SnGe8Si (Cm)

The starting structure is that of Ge (Fd-3m), with 1/10 of the Ge replaced by Si and 1/10 of the Ge replaced by Sn in one ordered arrangement.

PBEsol: plane-wave DFT, gave the structure
SevenNet-0: machine-learned potential, relaxed for itself

Computing times, on virtual CPUs of a shared Intel Xeon (Granite Rapids) server
Method | k-points | One run
PBEsol | 6×6×6 | 3.9 min on 2 CPUs
SevenNet-0 | n/a | under 1 s on 1 CPU
One run is the wall time to compute the 10-atom cell from scratch, at fixed geometry with those k-points, plus any analysis of its bands, orbitals and charges, which differs between methods.

Property | Method and value
Formation energy (eV/atom) | PBEsol gives 0.026, SevenNet-0 gives 0.014
Volume per atom (Å³) | PBEsol gives 23.56, SevenNet-0 gives 24.46
Bulk modulus (GPa) | PBEsol gives 64, SevenNet-0 gives 46
Highest TO phonon at Γ (cm⁻¹) | PBEsol gives 376, SevenNet-0 gives 314

It has no band gap in PBEsol.

At 0 K, PBEsol finds no imaginary vibration at the zone centre. In PBEsol it is unstable against its elements.

The crystal is monoclinic (Cm). Its primitive cell in POSCAR format:
SnGe8Si
1.0
1.1742 -3.8861 0
5.8436 3.8861 0
1.1644 2.4723 8.6381
Si Ge Sn
1 8 1
Direct
0.4032 0.4535 0.3529
0.9904 0.9996 0.9812
0.5998 0.7846 0.415
0.2015 0.8451 0.5578
0.1986 0.5931 0.8041
0.7981 0.6463 0.9499
0.8145 0.4205 0.2084
0.3967 0.202 0.5913
0.9959 0.2534 0.7384
0.6014 0.0517 0.151

Si has 4 Ge at 2.40 to 2.43 Å; Sn has 4 Ge at 2.59 to 2.63 Å.